Relaxed structures: CuGeO3

In CuGeO3, one Cu atom in 6 was replaced by Ni or Zn. All runs used one cell of 30 atoms, in which the atoms and the lattice relaxed.

Ni substituting for Cu in CuGeO3 (Pmma), 1 in 6, spin-polarized, not the ground state, relaxed in r2SCAN+rVV10:
{"group": "P-1", "cell": {"a": 5.623, "b": 7.597, "c": 8.147, "alpha": 88.23, "beta": 87.63, "gamma": 82.54}, "sites": [["Cu", "1b", 0, 0, 0.5], ["Cu", "2i", 0.3322, 0.6658, 0.4984], ["Cu", "2i", 0.3354, 0.6657, 0.9989], ["Ge", "2i", 0.1256, 0.3137, 0.245], ["Ge", "2i", 0.2045, 0.3523, 0.76], ["Ge", "2i", 0.4628, 0.9801, 0.2413], ["Ni", "1a", 0, 0, 0], ["O", "2i", 0.0106, 0.756, 0.5722], ["O", "2i", 0.023, 0.7562, 0.9189], ["O", "2i", 0.1, 0.5499, 0.2428], ["O", "2i", 0.2266, 0.1142, 0.7705], ["O", "2i", 0.3196, 0.9044, 0.0777], ["O", "2i", 0.3248, 0.9103, 0.4235], ["O", "2i", 0.3476, 0.4242, 0.9266], ["O", "2i", 0.3479, 0.4215, 0.58], ["O", "2i", 0.4311, 0.216, 0.2407]]}

Ni substituting for Cu in CuGeO3 (Pmma), 1 in 6, spin-polarized, not the ground state, relaxed in rVV10:
{"group": "P-1", "cell": {"a": 5.728, "b": 7.746, "c": 8.288, "alpha": 88.38, "beta": 87.84, "gamma": 82.64}, "sites": [["Cu", "1b", 0, 0, 0.5], ["Cu", "2i", 0.3324, 0.6658, 0.4984], ["Cu", "2i", 0.3352, 0.666, 0.9989], ["Ge", "2i", 0.1236, 0.3126, 0.2456], ["Ge", "2i", 0.2061, 0.3532, 0.759], ["Ge", "2i", 0.461, 0.9794, 0.2417], ["Ni", "1a", 0, 0, 0], ["O", "2i", 0.0115, 0.7563, 0.5703], ["O", "2i", 0.0223, 0.7569, 0.9213], ["O", "2i", 0.0989, 0.549, 0.2437], ["O", "2i", 0.2274, 0.1147, 0.7697], ["O", "2i", 0.319, 0.9053, 0.075], ["O", "2i", 0.3247, 0.91, 0.4252], ["O", "2i", 0.3478, 0.4213, 0.5774], ["O", "2i", 0.3478, 0.4243, 0.9282], ["O", "2i", 0.4298, 0.2156, 0.2417]]}

Zn substituting for Cu in CuGeO3 (Pmma), 1 in 6, spin-polarized, not the ground state, relaxed in r2SCAN+rVV10:
{"group": "P-1", "cell": {"a": 5.647, "b": 7.613, "c": 8.189, "alpha": 88.99, "beta": 88.65, "gamma": 82.21}, "sites": [["Cu", "1b", 0, 0, 0.5], ["Cu", "2i", 0.332, 0.6661, 0.4991], ["Cu", "2i", 0.3363, 0.6651, 0.9994], ["Ge", "2i", 0.1239, 0.3133, 0.2487], ["Ge", "2i", 0.2075, 0.354, 0.7552], ["Ge", "2i", 0.46, 0.9786, 0.248], ["O", "2i", 0.0114, 0.7563, 0.5719], ["O", "2i", 0.0252, 0.7563, 0.9166], ["O", "2i", 0.0971, 0.549, 0.2469], ["O", "2i", 0.2326, 0.1173, 0.7603], ["O", "2i", 0.3184, 0.9031, 0.082], ["O", "2i", 0.3222, 0.91, 0.4267], ["O", "2i", 0.3474, 0.4242, 0.9255], ["O", "2i", 0.3503, 0.4236, 0.5792], ["O", "2i", 0.4282, 0.2143, 0.2446], ["Zn", "1a", 0, 0, 0]]}

Zn substituting for Cu in CuGeO3 (Pmma), 1 in 6, spin-polarized, not the ground state, relaxed in rVV10:
{"group": "P-1", "cell": {"a": 5.753, "b": 7.763, "c": 8.361, "alpha": 89.03, "beta": 88.68, "gamma": 82.3}, "sites": [["Cu", "1b", 0, 0, 0.5], ["Cu", "2i", 0.3318, 0.6661, 0.499], ["Cu", "2i", 0.3368, 0.6649, 0.9993], ["Ge", "2i", 0.1213, 0.312, 0.2495], ["Ge", "2i", 0.2099, 0.3553, 0.7549], ["Ge", "2i", 0.4575, 0.9773, 0.2488], ["O", "2i", 0.0107, 0.756, 0.5689], ["O", "2i", 0.0282, 0.7578, 0.9157], ["O", "2i", 0.0953, 0.5479, 0.247], ["O", "2i", 0.2344, 0.1183, 0.7603], ["O", "2i", 0.3162, 0.9021, 0.0824], ["O", "2i", 0.3227, 0.9101, 0.4295], ["O", "2i", 0.3471, 0.4242, 0.9273], ["O", "2i", 0.3507, 0.4237, 0.5776], ["O", "2i", 0.4262, 0.2133, 0.2447], ["Zn", "1a", 0, 0, 0]]}
